Orthorhombic TiSiC2 from first principles

The starting structure is that of SiC (F-43m), with 1/2 of the Si replaced by Ti in one ordered arrangement.

We optimised the atoms and lattice with plane-wave r2SCAN in VASP, keeping the symmetry. We then ran the hybrid HSE06 (VASP) on the result. For comparison we relaxed it with PBEsol (Quantum ESPRESSO) and the machine-learned potential PET-MAD-S 1.6.

Computing times, on virtual CPUs of a shared Intel Xeon server
Method | k-points | One run
r2SCAN (VASP) | 12×6×9 | not given
r2SCAN (GPAW) | 12×6×9 | 3.2 min on 8 CPUs
PBEsol (Quantum ESPRESSO) | 12×6×9 | not given
mBEEF (VASP) | 12×6×9 | not given
HSEsol (VASP) | 7×3×5 | not given
HSE06 (VASP) | 12×6×10 | not given
PET-MAD-S 1.6 | n/a | under 1 s on 1 CPU
One run is the wall time to compute the 8-atom cell from scratch, at fixed geometry with those k-points, plus any analysis of its bands, orbitals and charges, which differs between methods. HSE06 (VASP) takes its exact exchange from every second k-point along each axis.

The formation energy's elemental references include diamond-cubic C.

Orthorhombic, Pmn21 (No. 31), with a = 3.175 Å, b = 6.589 Å, c = 4.472 Å
C 2a (0, 0.891, 0.985), 2a (0, 0.359, 0.021)
Si 2a (0, 0.116, 0.250)
Ti 2a (0, 0.629, 0.244)

Ti has 4 C at 2.01 to 2.08 Å; Si has 4 C at 1.90 Å.

Band gap (eV): r2SCAN gives 1.28, HSE06 gives 1.78, PBEsol gives 0.99
Formation energy (eV/atom): r2SCAN gives −0.256, PBEsol gives −0.102, PET-MAD-S 1.6 gives −0.249
Volume per atom (Å³): r2SCAN gives 11.69, PBEsol gives 11.56, PET-MAD-S 1.6 gives 11.66
Bulk modulus (GPa): PET-MAD-S 1.6 gives 177
Harmonic-mean electron mass (m_e): r2SCAN gives 0.557

In r2SCAN the gap is indirect; the valence edge is mainly C p and Ti d; the conduction edge is mainly Ti d.

At 0 K, PET-MAD-S 1.6 finds no imaginary vibration in a supercell of 32 atoms.